Monoclinic Sc2NiCu6 from first principles

The starting structure is a calculated one from the Alexandria database (agm005673775).

Method
r2SCAN: meta-GGA DFT (our DFT code), gave the structure
HSE06: hybrid DFT (our DFT code), at the r2SCAN geometry
PBEsol: plane-wave DFT (our DFT code), relaxed for itself
MACE-MPA-0: machine-learned potential, relaxed for itself

Computing times, on virtual CPUs of a shared AMD EPYC server
Method | k-points | One run
r2SCAN (our DFT code) | 10×10×6 | 3 min on 1 CPU
r2SCAN (VASP) | 10×10×6 | not given
PBEsol (our DFT code) | 10×10×6 | 1.7 min on 1 CPU
v2-sregTM (VASP) | 10×10×6 | not given
r2SCAN+rVV10 (our DFT code) | 10×10×6 | 92 s on 1 CPU
HSE06 (our DFT code) | 10×10×6 | 2.9 min on 16 CPUs
MACE-MPA-0 | n/a | under 1 s on 1 CPU
One run is the wall time to compute the 9-atom cell from scratch, at fixed geometry with those k-points, plus any analysis of its bands, orbitals and charges, which differs between methods.

The properties listed below are for a state with no moment on Ni. HSE06 tends to make a metal's bands too wide and its moments too large, so a GGA is often nearer to measurement. The density of states is a broadened average over interpolated bands, and can be 20% or more from the value at the Fermi level itself.

Structure
The crystal is monoclinic (C2/m). Its primitive cell in extended XYZ format, in Å:
9
Lattice="5.8632 -1.8174 0.0244 5.8632 1.8174 0.0244 -2.1028 0 5.6426" pbc="T T T"
Sc 3.727 0 3.889
Sc 5.897 0 1.802
Ni 0 0 0
Cu -0.068 0 3.846
Cu 9.691 0 1.846
Cu 2.006 0 1.82
Cu 7.617 0 3.871
Cu 3.836 0 0.035
Cu 5.788 0 5.657

Stability
At 0 K, PBEsol finds no imaginary vibration at the zone centre.

Properties
Property | r2SCAN | HSE06 | PBEsol | MACE-MPA-0
Formation energy (eV/atom) | −0.156 | n/a | −0.167 | −0.166
Volume per atom (Å³) | 13.38 | n/a | 13.13 | 13.89
Bulk modulus (GPa) | n/a | n/a | 130 | 104
Density of states at E_F (states/eV per atom) | 0.38 | 0.31 | 0.40 | n/a
Highest phonon at Γ (cm⁻¹) | n/a | n/a | 297 | 243

It has no band gap in r2SCAN. It has none in HSE06 either.